Monoclinic Mn3FeSn2O8 from first principles

The starting structure is that of Mn5CrO8 (C2/m), with Cr replaced by Fe, and the Mn on one of its sites replaced by Sn.

Method
VASP relaxed the atoms and the lattice in PBE+U, with PBE PAW potentials (O, Mn_pv, Fe_pv, Sn_d), a 520 eV cutoff, Gaussian smearing of 0.05 eV, U = 3.9 eV on Mn d, U = 5.3 eV on Fe d and 5×5×5 k-points along the computed cell's own vectors. r2SCAN was run once at that geometry, with no U, from the same starting spins. The spins are collinear and spin–orbit coupling is left out, so no moment has an orbital part. An atom's moment is the part within a sphere round it, so the atoms' moments needn't add up to the cell's. In a test, such moments on V to Ni lay typically 0.2 to 0.4 μB from measured ordered moments. In a test, a search of spin orders like the one below ended with antiparallel spins for three in four known antiferromagnets, and with parallel ones for seven in eight ferromagnets.

Computing times, on virtual CPUs of a shared Intel Xeon server
Method | k-points | Work | Runs | Total CPU time
PBE+U (VASP) | 5×5×5 | 1 cell of 14 atoms, relaxed | 11 | 9.3 h
r2SCAN (VASP) | 5×5×5 | 1 cell of 14 atoms, fixed geometry | 1 | 37 min
A total includes any relaxation, mostly from another method's geometry, and further runs for band edges, spin states, other properties or references, whose cells and meshes can differ.

The relaxed crystal lies within 0.1 Å of the higher symmetry R-3m. In a test of crystals so near a higher symmetry, about one in twenty had stopped over 1 meV per atom short of its minimum. The PBE+U formation energy is against the pure elements, each relaxed by the same method but with no U on Mn or Fe. It includes the fitted corrections of Wang et al. (2021) that the Materials Project uses: −0.687 eV for each O, −1.668 eV for each Mn and −2.256 eV for each Fe. In a test on known compounds, such values lay typically 0.05 eV per atom from measured enthalpies, and over 0.18 in one case of ten. It doesn't show whether the crystal is stable against other compounds.

Structure
The crystal is monoclinic (C2/m). Its 14-atom cell in POSCAR format:
Mn3FeSn2O8
1.0
5.4744 -3.1554 -0.2018
5.4744 3.1569 -0.2244
-3.4346 -0.0189 5.3075
O Mn Fe Sn
8 3 1 2
Direct
0.7578 0.7545 0.2617
0.7549 0.7578 0.7451
0.2451 0.2422 0.2549
0.2422 0.2455 0.7383
0.7579 0.2361 0.7421
0.2383 0.7545 0.7422
0.7617 0.2455 0.2578
0.2421 0.7639 0.2579
0 0 0
0.5 0 0.5
0 0.5 0.5
0 0 0.5
0.3736 0.3734 0.1264
0.6264 0.6266 0.8736

Spin moments in μB, in the same order of atoms:
PBE+U: −0.02 0.02 0.02 −0.02 0.01 −0.02 −0.02 0.01 4.60 4.60 −4.59 −3.74 0.01 0.01
r2SCAN: −0.04 0.04 0.04 −0.04 0.01 −0.04 −0.04 0.01 4.50 4.50 −4.49 −3.74 0.02 0.02

Results
Net spin moment of the 14-atom cell: PBE+U gives 1.00 μB, r2SCAN gives 0.85 μB
Formation energy: PBE+U gives −1.939 eV/atom
Volume: PBE+U gives 12.77 Å³ per atom

In PBE+U the state given has antiparallel spins that don't cancel, and a gap at the computed k-points. Its spins started with sizes of 5 μB on Mn and 5 μB on Fe. The crystal was first relaxed from a start with parallel spins, and two other patterns of signs were then tried at that geometry. The lower lay 18 meV per atom of Fe or Mn below the first state, so it was relaxed in its turn and is the one given. The first had parallel spins, with a net moment of 19.00 μB for this cell. An order that wasn't tried may lie lower. The relaxation kept the symmetry of the atoms and their starting spins. Any distortions of under 0.02 Å were then averaged out.